Relaxed structures: CsH6AsC2Se2

In CsH6AsC2Se2, one As atom in 4 was replaced by Si, Ge or Bi. All runs used one cell of 48 atoms, in which the atoms and the lattice relaxed.

CsH6AsC2Se2 (C2/c), relaxed in HSE06:
{"group": "C2/c", "cell": {"a": 10.145, "b": 10.217, "c": 9.928, "beta": 114.54}, "sites": [["As", "4e", 0, 0.3204, 0.25], ["C", "8f", 0.1271, 0.4376, 0.4008], ["Cs", "4e", 0, 0.1141, 0.75], ["H", "8f", 0.062, 0.4911, 0.9278], ["H", "8f", 0.1924, 0.3809, 0.4989], ["H", "8f", 0.1958, 0.4871, 0.3566], ["Se", "8f", 0.1365, 0.2042, 0.1587]]}

Si substituting for As in CsH6AsC2Se2 (C2/c), 1 in 4, spin-polarized, relaxed in HSE06:
{"group": "C2", "cell": {"a": 18.166, "b": 10.353, "c": 10.091, "beta": 96.49}, "sites": [["As", "2b", 0, 0.306, 0.5], ["As", "4c", 0.2491, 0.945, 0.7491], ["C", "4c", 0.0741, 0.6811, 0.9426], ["C", "4c", 0.0745, 0.1903, 0.4457], ["C", "4c", 0.1745, 0.0606, 0.8029], ["C", "4c", 0.1755, 0.5611, 0.3016], ["Cs", "2a", 0, 0.2718, 0], ["Cs", "2b", 0, 0.7383, 0.5], ["Cs", "4c", 0.2499, 0.5156, 0.7552], ["H", "4c", 0.051, 0.1391, 0.3565], ["H", "4c", 0.0522, 0.6302, 0.8516], ["H", "4c", 0.0901, 0.1216, 0.5257], ["H", "4c", 0.0928, 0.608, 0.017], ["H", "4c", 0.1219, 0.7383, 0.9219], ["H", "4c", 0.1227, 0.2465, 0.4256], ["H", "4c", 0.1265, 0.0047, 0.8243], ["H", "4c", 0.1274, 0.5049, 0.3221], ["H", "4c", 0.1589, 0.1293, 0.7229], ["H", "4c", 0.1602, 0.6275, 0.2193], ["H", "4c", 0.1984, 0.1118, 0.8919], ["H", "4c", 0.1985, 0.614, 0.3901], ["Se", "4c", 0.0411, 0.9361, 0.1503], ["Se", "4c", 0.0475, 0.4232, 0.6805], ["Se", "4c", 0.2029, 0.8317, 0.5644], ["Se", "4c", 0.204, 0.3289, 0.0692], ["Si", "2a", 0, 0.785, 0]]}

Si substituting for As in CsH6AsC2Se2 (C2/c), 1 in 4, spin-polarized, relaxed in PBEsol:
{"group": "C2", "cell": {"a": 17.379, "b": 10.05, "c": 9.831, "beta": 95.24}, "sites": [["As", "2b", 0, 0.2971, 0.5], ["As", "4c", 0.2494, 0.9543, 0.7498], ["C", "4c", 0.0789, 0.1787, 0.443], ["C", "4c", 0.079, 0.6688, 0.9403], ["C", "4c", 0.1703, 0.0724, 0.8059], ["C", "4c", 0.1705, 0.5733, 0.3022], ["Cs", "2a", 0, 0.263, 0], ["Cs", "2b", 0, 0.7369, 0.5], ["Cs", "4c", 0.2499, 0.021, 0.2455], ["H", "4c", 0.0557, 0.129, 0.3481], ["H", "4c", 0.058, 0.6215, 0.8422], ["H", "4c", 0.0933, 0.1038, 0.5232], ["H", "4c", 0.097, 0.5883, 0.0129], ["H", "4c", 0.1189, 0.5139, 0.3191], ["H", "4c", 0.1191, 0.0131, 0.825], ["H", "4c", 0.1301, 0.7304, 0.9249], ["H", "4c", 0.1306, 0.2381, 0.4267], ["H", "4c", 0.1557, 0.1467, 0.7253], ["H", "4c", 0.1569, 0.645, 0.2188], ["H", "4c", 0.1931, 0.625, 0.3965], ["H", "4c", 0.1944, 0.1225, 0.9002], ["Se", "4c", 0.0412, 0.9298, 0.1544], ["Se", "4c", 0.048, 0.4195, 0.6843], ["Se", "4c", 0.2035, 0.8365, 0.5601], ["Se", "4c", 0.2041, 0.333, 0.0641], ["Si", "2a", 0, 0.7734, 0]]}

Si substituting for As in CsH6AsC2Se2 (C2/c), 1 in 4, spin-polarized, relaxed in r2SCAN:
{"group": "C2", "cell": {"a": 17.661, "b": 10.248, "c": 9.9, "beta": 94.19}, "sites": [["As", "2b", 0, 0.2984, 0.5], ["As", "4c", 0.2497, 0.953, 0.7494], ["C", "4c", 0.0769, 0.672, 0.938], ["C", "4c", 0.0769, 0.1815, 0.4398], ["C", "4c", 0.1718, 0.5702, 0.3049], ["C", "4c", 0.1724, 0.07, 0.8073], ["Cs", "2a", 0, 0.2619, 0], ["Cs", "2b", 0, 0.7377, 0.5], ["Cs", "4c", 0.2496, 0.521, 0.7544], ["H", "4c", 0.0536, 0.1321, 0.3487], ["H", "4c", 0.056, 0.624, 0.8439], ["H", "4c", 0.0916, 0.1104, 0.5193], ["H", "4c", 0.0946, 0.5955, 0.0106], ["H", "4c", 0.1216, 0.513, 0.3236], ["H", "4c", 0.1225, 0.0129, 0.8278], ["H", "4c", 0.1265, 0.7309, 0.9187], ["H", "4c", 0.1267, 0.239, 0.4195], ["H", "4c", 0.1585, 0.1412, 0.7276], ["H", "4c", 0.1587, 0.6396, 0.2231], ["H", "4c", 0.1938, 0.6207, 0.3965], ["H", "4c", 0.1957, 0.1191, 0.8988], ["Se", "4c", 0.042, 0.9264, 0.153], ["Se", "4c", 0.0487, 0.4172, 0.68], ["Se", "4c", 0.2034, 0.8385, 0.5637], ["Se", "4c", 0.2038, 0.3347, 0.0684], ["Si", "2a", 0, 0.7758, 0]]}

Ge substituting for As in CsH6AsC2Se2 (C2/c), 1 in 4, spin-polarized, relaxed in HSE06:
{"group": "C2", "cell": {"a": 18.195, "b": 10.413, "c": 10.057, "beta": 96.48}, "sites": [["As", "2b", 0, 0.311, 0.5], ["As", "4c", 0.2493, 0.9423, 0.7488], ["C", "4c", 0.0747, 0.1956, 0.447], ["C", "4c", 0.0793, 0.679, 0.943], ["C", "4c", 0.1747, 0.0579, 0.8014], ["C", "4c", 0.1752, 0.5575, 0.3019], ["Cs", "2a", 0, 0.2718, 0], ["Cs", "2b", 0, 0.7433, 0.5], ["Cs", "4c", 0.2493, 0.015, 0.2452], ["Ge", "2a", 0, 0.7837, 0], ["H", "4c", 0.0521, 0.1465, 0.3557], ["H", "4c", 0.0602, 0.6358, 0.8464], ["H", "4c", 0.0884, 0.1258, 0.5266], ["H", "4c", 0.094, 0.6019, 0.0146], ["H", "4c", 0.1237, 0.2507, 0.4306], ["H", "4c", 0.1264, 0.0029, 0.8219], ["H", "4c", 0.127, 0.5018, 0.3213], ["H", "4c", 0.1279, 0.7381, 0.9338], ["H", "4c", 0.1599, 0.126, 0.7207], ["H", "4c", 0.1605, 0.6241, 0.2197], ["H", "4c", 0.1979, 0.6095, 0.3914], ["H", "4c", 0.1983, 0.1087, 0.891], ["Se", "4c", 0.0402, 0.9419, 0.1551], ["Se", "4c", 0.0469, 0.4273, 0.6816], ["Se", "4c", 0.2036, 0.8289, 0.5637], ["Se", "4c", 0.2041, 0.3277, 0.068]]}

Ge substituting for As in CsH6AsC2Se2 (C2/c), 1 in 4, spin-polarized, relaxed in PBEsol:
{"group": "C2", "cell": {"a": 17.413, "b": 10.091, "c": 9.812, "beta": 95.3}, "sites": [["As", "2b", 0, 0.2995, 0.5], ["As", "4c", 0.2498, 0.9538, 0.7494], ["C", "4c", 0.0787, 0.1815, 0.443], ["C", "4c", 0.0845, 0.6647, 0.9398], ["C", "4c", 0.1701, 0.5718, 0.3028], ["C", "4c", 0.1712, 0.0724, 0.8052], ["Cs", "2a", 0, 0.2618, 0], ["Cs", "2b", 0, 0.7393, 0.5], ["Cs", "4c", 0.2491, 0.0213, 0.2459], ["Ge", "2a", 0, 0.7691, 0], ["H", "4c", 0.0553, 0.132, 0.3479], ["H", "4c", 0.0663, 0.6258, 0.8367], ["H", "4c", 0.093, 0.107, 0.5233], ["H", "4c", 0.0991, 0.5802, 0.0087], ["H", "4c", 0.1186, 0.5126, 0.3196], ["H", "4c", 0.1197, 0.0141, 0.8239], ["H", "4c", 0.1303, 0.2405, 0.4265], ["H", "4c", 0.1356, 0.7287, 0.9357], ["H", "4c", 0.1565, 0.6434, 0.2195], ["H", "4c", 0.157, 0.1464, 0.7243], ["H", "4c", 0.1926, 0.6233, 0.3974], ["H", "4c", 0.1953, 0.1222, 0.8998], ["Se", "4c", 0.0405, 0.933, 0.1589], ["Se", "4c", 0.048, 0.4211, 0.6848], ["Se", "4c", 0.2036, 0.8362, 0.5598], ["Se", "4c", 0.2038, 0.3333, 0.0637]]}

Ge substituting for As in CsH6AsC2Se2 (C2/c), 1 in 4, spin-polarized, relaxed in r2SCAN:
{"group": "C2", "cell": {"a": 17.686, "b": 10.301, "c": 9.875, "beta": 94.24}, "sites": [["As", "2b", 0, 0.3009, 0.5], ["As", "4c", 0.2499, 0.4527, 0.2508], ["C", "4c", 0.0769, 0.1845, 0.4403], ["C", "4c", 0.0826, 0.6679, 0.9379], ["C", "4c", 0.1715, 0.569, 0.3056], ["C", "4c", 0.1732, 0.0696, 0.8073], ["Cs", "2a", 0, 0.2596, 0], ["Cs", "2b", 0, 0.7393, 0.5], ["Cs", "4c", 0.2497, 0.0221, 0.246], ["Ge", "2a", 0, 0.7717, 0], ["H", "4c", 0.0538, 0.1358, 0.3483], ["H", "4c", 0.0652, 0.6298, 0.8372], ["H", "4c", 0.091, 0.1132, 0.5198], ["H", "4c", 0.0959, 0.5863, 0.0061], ["H", "4c", 0.1216, 0.5119, 0.3252], ["H", "4c", 0.1233, 0.0132, 0.8285], ["H", "4c", 0.1269, 0.2413, 0.4211], ["H", "4c", 0.1327, 0.7288, 0.9326], ["H", "4c", 0.1579, 0.6376, 0.2232], ["H", "4c", 0.1591, 0.14, 0.727], ["H", "4c", 0.1937, 0.6199, 0.3968], ["H", "4c", 0.1967, 0.119, 0.8985], ["Se", "4c", 0.0414, 0.929, 0.1583], ["Se", "4c", 0.0485, 0.4188, 0.6809], ["Se", "4c", 0.2033, 0.3352, 0.0679], ["Se", "4c", 0.2035, 0.8386, 0.5634]]}

Bi substituting for As in CsH6AsC2Se2 (C2/c), 1 in 4, relaxed in HSE06:
{"group": "C2", "cell": {"a": 18.22, "b": 10.362, "c": 10.198, "beta": 95.8}, "sites": [["As", "2b", 0, 0.3145, 0.5], ["As", "4c", 0.2494, 0.4424, 0.2492], ["Bi", "2a", 0, 0.8061, 0], ["C", "4c", 0.0767, 0.1992, 0.4545], ["C", "4c", 0.0877, 0.6745, 0.9424], ["C", "4c", 0.1742, 0.5595, 0.2982], ["C", "4c", 0.1747, 0.0577, 0.8008], ["Cs", "2a", 0, 0.2423, 0], ["Cs", "2b", 0, 0.745, 0.5], ["Cs", "4c", 0.2482, 0.5133, 0.7468], ["H", "4c", 0.0572, 0.1507, 0.3626], ["H", "4c", 0.0692, 0.6398, 0.8439], ["H", "4c", 0.0875, 0.1286, 0.5332], ["H", "4c", 0.0939, 0.5951, 0.0125], ["H", "4c", 0.1248, 0.5048, 0.3139], ["H", "4c", 0.1249, 0.0024, 0.8122], ["H", "4c", 0.1264, 0.2546, 0.443], ["H", "4c", 0.1385, 0.7303, 0.9436], ["H", "4c", 0.1618, 0.629, 0.2189], ["H", "4c", 0.1633, 0.1296, 0.7235], ["H", "4c", 0.1951, 0.1045, 0.8932], ["H", "4c", 0.1957, 0.6091, 0.3882], ["Se", "4c", 0.0422, 0.4288, 0.6833], ["Se", "4c", 0.0484, 0.9353, 0.2012], ["Se", "4c", 0.2049, 0.3279, 0.0673], ["Se", "4c", 0.2061, 0.829, 0.5684]]}

Bi substituting for As in CsH6AsC2Se2 (C2/c), 1 in 4, relaxed in PBEsol:
{"group": "C2", "cell": {"a": 17.474, "b": 10.045, "c": 9.962, "beta": 95.12}, "sites": [["As", "2b", 0, 0.3033, 0.5], ["As", "4c", 0.2499, 0.4527, 0.249], ["Bi", "2a", 0, 0.7946, 0], ["C", "4c", 0.0809, 0.1856, 0.4525], ["C", "4c", 0.0935, 0.662, 0.9391], ["C", "4c", 0.1705, 0.5721, 0.3006], ["C", "4c", 0.1708, 0.0712, 0.8045], ["Cs", "2a", 0, 0.2342, 0], ["Cs", "2b", 0, 0.7364, 0.5], ["Cs", "4c", 0.2484, 0.5193, 0.7464], ["H", "4c", 0.0614, 0.1387, 0.3552], ["H", "4c", 0.0754, 0.6318, 0.8347], ["H", "4c", 0.091, 0.1088, 0.5309], ["H", "4c", 0.0993, 0.5753, 0.0067], ["H", "4c", 0.1179, 0.0132, 0.8133], ["H", "4c", 0.1184, 0.5136, 0.3144], ["H", "4c", 0.1335, 0.2445, 0.4442], ["H", "4c", 0.1464, 0.7223, 0.9454], ["H", "4c", 0.1582, 0.6467, 0.2206], ["H", "4c", 0.1599, 0.1491, 0.7274], ["H", "4c", 0.1918, 0.1163, 0.9018], ["H", "4c", 0.1925, 0.6214, 0.3952], ["Se", "4c", 0.043, 0.4218, 0.688], ["Se", "4c", 0.0489, 0.9299, 0.206], ["Se", "4c", 0.2039, 0.8359, 0.5639], ["Se", "4c", 0.204, 0.3333, 0.0631]]}

Bi substituting for As in CsH6AsC2Se2 (C2/c), 1 in 4, relaxed in r2SCAN:
{"group": "C2", "cell": {"a": 17.764, "b": 10.272, "c": 10.006, "beta": 93.88}, "sites": [["As", "2b", 0, 0.3053, 0.5], ["As", "4c", 0.2497, 0.9514, 0.7521], ["Bi", "2a", 0, 0.796, 0], ["C", "4c", 0.0793, 0.1894, 0.4503], ["C", "4c", 0.092, 0.6646, 0.9374], ["C", "4c", 0.172, 0.0673, 0.8094], ["C", "4c", 0.1732, 0.5697, 0.3026], ["Cs", "2a", 0, 0.2342, 0], ["Cs", "2b", 0, 0.736, 0.5], ["Cs", "4c", 0.2483, 0.5194, 0.7458], ["H", "4c", 0.0607, 0.1435, 0.3555], ["H", "4c", 0.0765, 0.6379, 0.8339], ["H", "4c", 0.0887, 0.1158, 0.5281], ["H", "4c", 0.0948, 0.5796, 0.0026], ["H", "4c", 0.121, 0.0108, 0.8219], ["H", "4c", 0.1231, 0.5136, 0.3223], ["H", "4c", 0.1305, 0.246, 0.4404], ["H", "4c", 0.144, 0.7211, 0.9469], ["H", "4c", 0.16, 0.6392, 0.2221], ["H", "4c", 0.1607, 0.1416, 0.7329], ["H", "4c", 0.1928, 0.1121, 0.9035], ["H", "4c", 0.1956, 0.6203, 0.3924], ["Se", "4c", 0.0428, 0.4206, 0.6846], ["Se", "4c", 0.0495, 0.9278, 0.2021], ["Se", "4c", 0.2032, 0.8381, 0.5688], ["Se", "4c", 0.2037, 0.3347, 0.0667]]}
